Relaxed structures: TiVO4

One point defect at a time was put into TiVO4: V vacancy; H interstitial. The perfect cell has 24 atoms. Its lattice was held, and the atoms relaxed.

A neutral V vacancy in TiVO4 (Cmmm), 24-atom cell, spin-polarized, relaxed in PBEsol (VASP):
{"group": "Immm", "cell": {"a": 6.441, "b": 6.502, "c": 11.508}, "sites": [["O", "4e", 0.1982, 0, 0], ["O", "4f", 0.192, 0, 0.5], ["O", "8l", 0, 0.2968, 0.1437], ["O", "8l", 0, 0.3098, 0.3816], ["O", "8m", 0.2073, 0, 0.2468], ["Ti", "4i", 0, 0, 0.1266], ["Ti", "4i", 0, 0, 0.3841], ["V", "2b", 0, 0.5, 0.5], ["V", "4j", 0, 0.5, 0.2357]]}

A neutral H interstitial in TiVO4 (Cmmm), 24-atom cell, spin-polarized, relaxed in PBEsol (VASP):
{"group": "C2", "cell": {"a": 9.152, "b": 11.508, "c": 6.441, "beta": 134.73}, "sites": [["H", "2a", 0, 0.3725, 0], ["O", "4c", 0.0432, 0.3725, 0.2336], ["O", "4c", 0.0524, 0.6229, 0.2884], ["O", "4c", 0.0525, 0.122, 0.2886], ["O", "4c", 0.0651, 0.8725, 0.3047], ["O", "4c", 0.2302, 0.9982, 0.7839], ["O", "4c", 0.2302, 0.7467, 0.7839], ["O", "4c", 0.2343, 0.2485, 0.7803], ["O", "4c", 0.2344, 0.4965, 0.7803], ["Ti", "4c", 0.2293, 0.8725, 0.994], ["Ti", "4c", 0.2499, 0.1226, 0.9998], ["V", "4c", 0.2473, 0.5024, 0.4873], ["V", "4c", 0.2475, 0.2425, 0.4873]]}
